Relaxed structures: InGaF6

Films of InGaF6 with (11-20) faces were cut to different thicknesses. Each has the bulk's composition, and bare surfaces. The in-plane lattice was held at the bulk's, and all atoms relaxed.

InGaF6 (R-3), relaxed in r2SCAN+D3(BJ)-ATM:
{"group": "R-3", "cell": {"a": 5.05, "c": 13.832}, "sites": [["F", "18f", 0.0195, 0.6464, 0.2459], ["Ga", "3b", 0, 0, 0.5], ["In", "3a", 0, 0, 0]]}

The (11-20) surface of InGaF6 (R-3), 5.2 Å film, relaxed in r2SCAN:
16
Lattice="7.4785 -0.0583 0 -0.4718 5.4467 0 0 0 17.6759" pbc="T T F"
F 0.468 3.432 6.176
F 3.05 1.115 6.367
F 5.419 2.811 7.064
Ga 7.227 2.757 7.626
In 3.426 2.496 7.65
F 6.914 1.033 8.228
F 1.5 2.659 8.436
F 3.746 4.335 8.544
F 6.764 3.748 9.132
F 2.004 0.035 9.24
F 4.068 1.603 9.448
In 0.077 0.199 10.026
Ga 3.283 5.326 10.05
F 5.091 5.271 10.612
F 0.454 1.579 11.309
F 2.564 4.709 11.5

The (11-20) surface of InGaF6 (R-3), 5.2 Å film, relaxed in PBEsol:
16
Lattice="7.5356 0 0 -0.4328 5.4622 0 0 0 17.6759" pbc="T T F"
F 0.421 3.493 6.124
F 3.126 1.19 6.316
F 5.476 2.874 7.064
Ga 7.306 2.845 7.596
In 3.494 2.518 7.658
F 7 1.11 8.206
F 1.539 2.689 8.377
F 3.793 4.368 8.55
F 6.861 3.826 9.125
F 2.012 0.042 9.298
F 4.087 1.621 9.47
In 0.057 0.213 10.018
Ga 3.349 5.349 10.08
F 5.178 5.319 10.612
F 0.425 1.541 11.36
F 2.697 4.7 11.552

The (11-20) surface of InGaF6 (R-3), 5.2 Å film, relaxed in r2SCAN+D3(BJ)-ATM:
16
Lattice="7.4334 -0.0983 0 -0.4982 5.4316 0 0 0 17.6759" pbc="T T F"
F 0.51 3.408 6.22
F 2.991 1.101 6.363
F 5.38 2.772 7.055
In 3.38 2.475 7.647
Ga 7.173 2.701 7.65
F 6.849 0.974 8.235
F 1.476 2.637 8.492
F 3.716 4.32 8.52
F 1.992 0.029 9.183
F 6.687 3.68 9.155
F 4.052 1.595 9.441
In 0.088 0.191 10.029
Ga 3.23 5.299 10.026
F 5.023 5.228 10.621
F 0.477 1.566 11.313
F 2.459 4.69 11.456

The (11-20) surface of InGaF6 (R-3), 7.8 Å film, relaxed in r2SCAN:
24
Lattice="7.4785 -0.0583 0 -0.4718 5.4467 0 0 0 20.2624" pbc="T T F"
F 0.475 3.351 6.216
F 2.906 1.339 6.334
F 5.441 2.702 7.061
In 3.415 2.651 7.646
Ga 7.237 2.64 7.653
F 6.984 0.932 8.335
F 1.493 2.7 8.505
F 3.734 4.503 8.505
F 6.662 3.632 9.124
F 4.105 1.611 9.325
F 1.963 0.044 9.516
In 0 0 10.131
Ga 3.739 -0.029 10.131
F 5.043 5.345 10.746
F 2.902 3.778 10.937
F 0.344 1.757 11.138
F 3.273 0.885 11.757
F 5.514 2.688 11.757
F 0.023 4.457 11.928
Ga -0.23 2.749 12.609
In 3.592 2.737 12.616
F 1.566 2.687 13.202
F 4.101 4.05 13.929
F 6.532 2.037 14.047

The (11-20) surface of InGaF6 (R-3), 7.8 Å film, relaxed in PBEsol:
24
Lattice="7.5356 0 0 -0.4328 5.4622 0 0 0 20.2624" pbc="T T F"
F 0.451 3.33 6.142
F 3 1.447 6.236
F 5.509 2.762 7.061
Ga -0.212 2.711 7.624
In 3.479 2.689 7.626
F 7.078 0.999 8.326
F 1.54 2.74 8.451
F 3.775 4.549 8.486
F 6.764 3.709 9.11
F 4.136 1.643 9.318
F 1.975 0.075 9.536
In 0 0 10.131
Ga 3.768 0 10.131
F 5.128 5.388 10.726
F 2.967 3.819 10.945
F 0.339 1.753 11.153
F 3.328 0.913 11.776
F 5.563 2.722 11.811
F 0.025 4.463 11.937
In 3.624 2.773 12.637
Ga 7.315 2.751 12.639
F 1.594 2.7 13.202
F 4.103 4.015 14.027
F 6.652 2.132 14.12

The (11-20) surface of InGaF6 (R-3), 7.8 Å film, relaxed in r2SCAN+D3(BJ)-ATM:
24
Lattice="7.4334 -0.0983 0 -0.4982 5.4316 0 0 0 20.2624" pbc="T T F"
F 0.501 3.338 6.248
F 2.852 1.275 6.385
F 5.393 2.664 7.046
In 3.371 2.62 7.661
Ga 7.176 2.588 7.667
F 6.912 0.877 8.335
F 1.463 2.676 8.546
F 3.706 4.472 8.51
F 6.583 3.574 9.133
F 4.093 1.593 9.335
F 1.953 0.029 9.49
In 0 0 10.131
Ga 3.717 -0.049 10.131
F 4.983 5.304 10.773
F 2.843 3.741 10.927
F 0.352 1.76 11.13
F 5.472 2.657 11.716
F 3.229 0.861 11.752
F 0.023 4.456 11.928
Ga -0.241 2.745 12.595
In 3.564 2.714 12.602
F 1.542 2.669 13.216
F 4.083 4.058 13.878
F 6.435 1.995 14.014

The (11-20) surface of InGaF6 (R-3), 7.8 Å film, relaxed in HSE06:
24
Lattice="7.6646 0.1233 0 -0.3508 5.5012 0 0 0 20.2624" pbc="T T F"
F 3.196 1.625 6.088
F 0.358 3.349 6.053
F 5.649 2.868 7.155
Ga -0.169 2.734 7.578
In 3.598 2.781 7.562
F 7.31 1.168 8.334
F 1.626 2.787 8.281
F 3.818 4.617 8.486
F 7.044 3.897 9.062
F 4.114 1.682 9.256
F 2.004 0.092 9.676
In 0 0 10.131
Ga 3.832 0.062 10.131
F 5.31 5.533 10.586
F 3.2 3.942 11.006
F 0.27 1.728 11.2
F 3.496 1.007 11.777
F 0.004 4.456 11.928
F 5.688 2.838 11.981
In 3.716 2.843 12.7
Ga 7.483 2.89 12.685
F 1.665 2.756 13.108
F 6.955 2.275 14.21
F 4.118 3.999 14.175

The (11-20) surface of InGaF6 (R-3), 10.3 Å film, relaxed in r2SCAN:
32
Lattice="7.4785 -0.0583 0 -0.4718 5.4467 0 0 0 22.849" pbc="T T F"
F 0.495 3.384 6.247
F 2.921 1.276 6.34
F 5.445 2.712 7.069
In 3.423 2.59 7.653
Ga 7.238 2.688 7.683
F 6.967 0.984 8.372
F 1.507 2.675 8.521
F 3.751 4.435 8.531
F 6.669 3.712 9.122
F 4.124 1.552 9.329
F 1.977 -0.005 9.507
Ga 3.279 5.346 10.13
In 0.02 0.082 10.163
F 5.051 5.342 10.776
F 2.95 3.706 10.993
F 0.301 1.876 11.141
F 3.203 0.818 11.708
F 0.082 4.434 11.856
F 5.46 2.741 12.073
In 3.483 2.612 12.686
Ga 7.232 2.737 12.719
F 1.526 2.7 13.342
F 6.858 1.084 13.52
F 3.841 4.37 13.727
F 1.997 0.019 14.328
F 6.759 3.647 14.318
F 4.015 1.652 14.477
In 0.08 0.105 15.196
Ga 3.272 5.394 15.166
F 5.065 5.37 15.78
F 0.582 1.419 16.509
F 2.537 4.757 16.602

The (11-20) surface of InGaF6 (R-3), 10.3 Å film, relaxed in PBEsol:
32
Lattice="7.5356 0 0 -0.4328 5.4622 0 0 0 22.849" pbc="T T F"
F 3.005 1.376 6.241
F 0.462 3.378 6.15
F 5.51 2.767 7.049
In 3.489 2.623 7.624
Ga -0.211 2.764 7.63
F 7.066 1.056 8.342
F 1.552 2.725 8.446
F 3.797 4.473 8.512
F 6.768 3.8 9.079
F 4.157 1.578 9.309
F 1.993 0.026 9.525
In 0.018 0.084 10.143
Ga 3.35 5.387 10.128
F 5.14 5.39 10.748
F 3.02 3.746 11.003
F 0.287 1.88 11.126
F 3.265 0.851 11.723
F 0.099 4.448 11.846
F 5.514 2.804 12.101
In 3.533 2.647 12.706
Ga 7.304 2.806 12.721
F 1.558 2.705 13.325
F 6.93 1.153 13.54
F 3.886 4.394 13.77
F 6.857 3.72 14.337
F 2 0.006 14.403
F 4.021 1.675 14.507
In 0.062 0.108 15.225
Ga 3.33 5.429 15.219
F 5.144 5.426 15.8
F 0.547 1.356 16.608
F 2.657 4.816 16.699

The (11-20) surface of InGaF6 (R-3), 10.3 Å film, relaxed in r2SCAN+D3(BJ)-ATM:
32
Lattice="7.4334 -0.0983 0 -0.4982 5.4316 0 0 0 22.849" pbc="T T F"
F 0.524 3.372 6.299
F 2.87 1.217 6.395
F 5.399 2.676 7.069
In 3.379 2.559 7.677
Ga 7.178 2.635 7.713
F 6.896 0.925 8.381
F 3.722 4.408 8.538
F 1.478 2.644 8.577
F 6.591 3.647 9.152
F 4.111 1.537 9.35
F 1.966 -0.023 9.484
Ga 3.23 5.311 10.135
In 0.023 0.083 10.173
F 4.99 5.3 10.806
F 2.892 3.668 10.985
F 0.314 1.878 11.143
F 3.154 0.789 11.706
F 0.077 4.43 11.864
F 5.413 2.7 12.043
In 3.444 2.584 12.676
Ga 7.173 2.689 12.714
F 1.501 2.69 13.365
F 6.79 1.031 13.499
F 3.812 4.353 13.697
F 1.989 0.022 14.272
F 6.681 3.592 14.311
F 4.005 1.643 14.468
Ga 3.224 5.365 15.136
In 0.089 0.107 15.172
F 5.004 5.324 15.78
F 0.598 1.449 16.454
F 2.445 4.727 16.55

The (11-20) surface of InGaF6 (R-3), 10.3 Å film, relaxed in HSE06:
32
Lattice="7.6646 0.1233 0 -0.3508 5.5012 0 0 0 22.849" pbc="T T F"
F 0.365 3.367 5.994
F 3.203 1.507 6.091
F 5.643 2.882 7.089
In 3.607 2.709 7.529
Ga -0.173 2.791 7.532
F 1.632 2.794 8.228
F 7.289 1.244 8.326
F 3.843 4.526 8.499
F 7.042 4.011 8.962
F 4.144 1.606 9.211
F 2.02 0.061 9.643
In 0.009 0.081 10.11
Ga 3.495 5.486 10.105
F 5.319 5.513 10.596
F 3.232 3.877 11.046
F 0.204 1.851 11.147
F 3.453 0.961 11.702
F 0.074 4.437 11.803
F 5.652 2.924 12.253
In 3.648 2.731 12.739
Ga 7.476 2.951 12.744
F 1.637 2.751 13.206
F 7.177 1.329 13.638
F 3.929 4.426 13.887
F 7.128 3.911 14.35
F 4.032 1.691 14.523
F 1.674 5.52 14.621
In 0.05 0.103 15.32
Ga 3.479 5.522 15.317
F 5.328 5.554 15.76
F 0.454 1.305 16.758
F 2.941 4.946 16.855

The (11-20) surface of InGaF6 (R-3), 12.9 Å film, relaxed in r2SCAN:
40
Lattice="7.4785 -0.0583 0 -0.4718 5.4467 0 0 0 25.4356" pbc="T T F"
F 2.906 1.332 6.341
F 0.49 3.391 6.277
F 5.446 2.703 7.085
In 3.419 2.625 7.67
Ga 7.238 2.663 7.7
F 6.977 0.955 8.383
F 1.503 2.678 8.546
F 3.752 4.461 8.562
F 6.654 3.665 9.153
F 4.13 1.581 9.336
F 1.976 0.002 9.515
In 0.02 0.034 10.173
Ga 3.273 5.394 10.159
F 5.05 5.353 10.799
F 2.941 3.758 11.024
F 0.326 1.818 11.163
F 3.185 0.897 11.711
F 0.089 4.381 11.862
F 5.476 2.681 12.064
Ga -0.236 2.723 12.718
In 3.503 2.694 12.718
F 1.531 2.707 13.371
F 6.918 1.008 13.573
F 3.821 4.492 13.724
F 6.681 3.571 14.273
F 4.065 1.631 14.411
F 1.956 0.035 14.637
Ga 3.733 -0.006 15.276
In 6.987 5.354 15.263
F 5.03 5.386 15.92
F 2.876 3.807 16.099
F 0.353 1.723 16.283
F 3.254 0.927 16.874
F 5.504 2.711 16.89
F 0.03 4.434 17.052
Ga -0.231 2.726 17.736
In 3.588 2.763 17.766
F 1.56 2.686 18.351
F 4.101 4.056 19.095
F 6.517 1.997 19.159

The (11-20) surface of InGaF6 (R-3), 12.9 Å film, relaxed in PBEsol:
40
Lattice="7.5356 0 0 -0.4328 5.4622 0 0 0 25.4356" pbc="T T F"
F 2.996 1.435 6.223
F 0.465 3.375 6.167
F 5.515 2.756 7.052
Ga -0.209 2.736 7.636
In 3.487 2.661 7.623
F 7.078 1.026 8.344
F 1.551 2.725 8.46
F 3.802 4.503 8.521
F 6.755 3.749 9.099
F 4.167 1.609 9.298
F 1.994 0.031 9.514
In 0.022 0.033 10.143
Ga 3.347 5.438 10.136
F 5.141 5.403 10.755
F 3.016 3.799 11.012
F 0.321 1.813 11.149
F 3.245 0.935 11.701
F 0.105 4.386 11.839
F 5.535 2.737 12.088
Ga -0.216 2.731 12.718
In 3.551 2.731 12.718
F 1.568 2.725 13.347
F 6.998 1.076 13.596
F 3.857 4.527 13.735
F 6.782 3.649 14.286
F 4.087 1.664 14.423
F 1.962 0.059 14.681
Ga 3.755 0.025 15.3
In 7.081 5.429 15.293
F 5.109 5.431 15.922
F 2.936 3.853 16.138
F 0.348 1.713 16.336
F 3.301 0.96 16.914
F 5.552 2.737 16.975
F 0.025 4.437 17.091
Ga 7.311 2.726 17.8
In 3.616 2.802 17.813
F 1.588 2.706 18.384
F 4.107 4.027 19.213
F 6.638 2.087 19.269

The (11-20) surface of InGaF6 (R-3), 12.9 Å film, relaxed in r2SCAN+D3(BJ)-ATM:
40
Lattice="7.4334 -0.0983 0 -0.4982 5.4316 0 0 0 25.4356" pbc="T T F"
F 0.521 3.363 6.329
F 2.864 1.256 6.426
F 5.402 2.669 7.097
In 3.379 2.593 7.71
Ga 7.181 2.609 7.738
F 6.909 0.897 8.402
F 1.476 2.654 8.611
F 3.726 4.434 8.583
F 6.579 3.603 9.189
F 4.121 1.568 9.377
F 1.968 -0.011 9.507
In 0.023 0.034 10.194
Ga 3.226 5.359 10.178
F 4.992 5.308 10.842
F 2.882 3.718 11.027
F 0.338 1.824 11.167
F 3.139 0.863 11.728
F 0.087 4.38 11.883
F 5.429 2.642 12.038
Ga -0.249 2.716 12.718
In 3.468 2.667 12.718
F 1.506 2.691 13.398
F 6.848 0.954 13.553
F 3.796 4.471 13.708
F 6.598 3.51 14.269
F 4.053 1.616 14.409
F 1.944 0.026 14.593
In 6.912 5.299 15.242
Ga 3.709 -0.025 15.257
F 4.967 5.344 15.929
F 2.814 3.766 16.059
F 0.356 1.731 16.246
F 5.459 2.679 16.825
F 3.21 0.899 16.853
F 0.026 4.436 17.034
Ga -0.245 2.724 17.698
In 3.556 2.74 17.725
F 1.533 2.665 18.339
F 4.071 4.078 19.01
F 6.414 1.97 19.107

The (11-20) surface of InGaF6 (R-3), 12.9 Å film, relaxed in HSE06:
40
Lattice="7.6646 0.1233 0 -0.3508 5.5012 0 0 0 25.4356" pbc="T T F"
F 3.192 1.576 6.025
F 0.372 3.347 5.968
F 5.649 2.869 7.051
In 3.605 2.747 7.484
Ga -0.17 2.76 7.5
F 1.632 2.793 8.204
F 7.301 1.213 8.296
F 3.848 4.553 8.469
F 7.028 3.961 8.943
F 4.154 1.633 9.152
F 2.019 0.063 9.591
In 0.014 0.03 10.075
Ga 3.492 5.537 10.071
F 5.319 5.534 10.566
F 3.229 3.934 11.023
F 0.241 1.771 11.155
F 3.428 1.053 11.63
F 0.079 4.364 11.755
F 5.67 2.86 12.223
Ga -0.175 2.751 12.718
In 3.657 2.812 12.718
F 1.644 2.765 13.213
F 7.235 1.26 13.681
F 3.886 4.571 13.805
F 7.073 3.853 14.281
F 4.085 1.691 14.413
F 1.995 0.09 14.869
Ga 3.822 0.088 15.364
In 7.3 5.595 15.36
F 5.295 5.561 15.845
F 3.16 3.992 16.283
F 0.286 1.663 16.493
F 3.466 1.072 16.967
F 0.013 4.411 17.139
F 5.682 2.831 17.232
Ga 7.484 2.864 17.936
In 3.709 2.877 17.951
F 1.664 2.756 18.385
F 4.121 4.049 19.411
F 6.942 2.278 19.467
